Crystal record: LiAlZr2O6 (Pmm2)

The starting structure is that of PbTiO3 (P4mm), with Ti replaced by Zr and Pb replaced by equal parts of Li and Al in one ordered arrangement.

How was it computed?
The geometry is from PBE (Quantum ESPRESSO, 80 Ry cutoff) under symmetry constraints. Single-point runs followed with G0W0@PBE (VASP). Values from the machine-learned potential SevenNet-l3i5 follow a separate relaxation.

Computing times, on virtual CPUs of a shared server
Method | k-points | One run
PBE (Quantum ESPRESSO) | 7×3×6 | 5.7 min on 2 CPUs
LAK (VASP) | 7×3×6 | not given
PBE0@PBE (GPAW) | 4×2×4 | not given
G0W0@PBE (VASP) | 3×1×3 | not given
SevenNet-l3i5 | n/a | under 1 s on 1 CPU
One run is the wall time to compute the 10-atom cell from scratch, at fixed geometry with those k-points, plus any analysis of its bands, orbitals and charges, which differs between methods.

A machine-learned potential finds that this structure, once disturbed, distorts and gains at least 168 meV per atom. The G0W0@PBE k-mesh misses a band edge, which was reached by a step of 0.36 eV along the PBE bands.

Where are the atoms?
The crystal is orthorhombic (Pmm2). Its primitive cell in fractional coordinates:
a, b, c = 3.47, 9.347, 4.05 Å; α, β, γ = 90°, 90°, 90°
Li 0 0.5 0.9611
O 0.5 0 0.7883
O 0 0.1675 0.4455
O 0.5 0.3183 0.9601
O 0.5 0.5 0.4599
O 0 0.8325 0.4455
O 0.5 0.6817 0.9601
Al 0 0 0.6781
Zr 0.5 0.2834 0.4606
Zr 0.5 0.7166 0.4606

What is known of its stability?
At 0 K, SevenNet-l3i5 finds it unstable, with imaginary vibration at the zone centre (down to 281i cm⁻¹).

What does the calculation predict?
Band gap (eV): PBE gives 2.29, G0W0@PBE gives 3.56
Formation energy (eV/atom): PBE gives −2.792, SevenNet-l3i5 gives −2.763
Volume per atom (Å³): PBE gives 13.13, SevenNet-l3i5 gives 13.33
Harmonic-mean electron mass (m_e): PBE gives 0.555

In PBE the gap is indirect; the valence edge is mainly O p. The hybrid PBE0@PBE in the program GPAW disagrees on the band gap, giving 4.63 eV.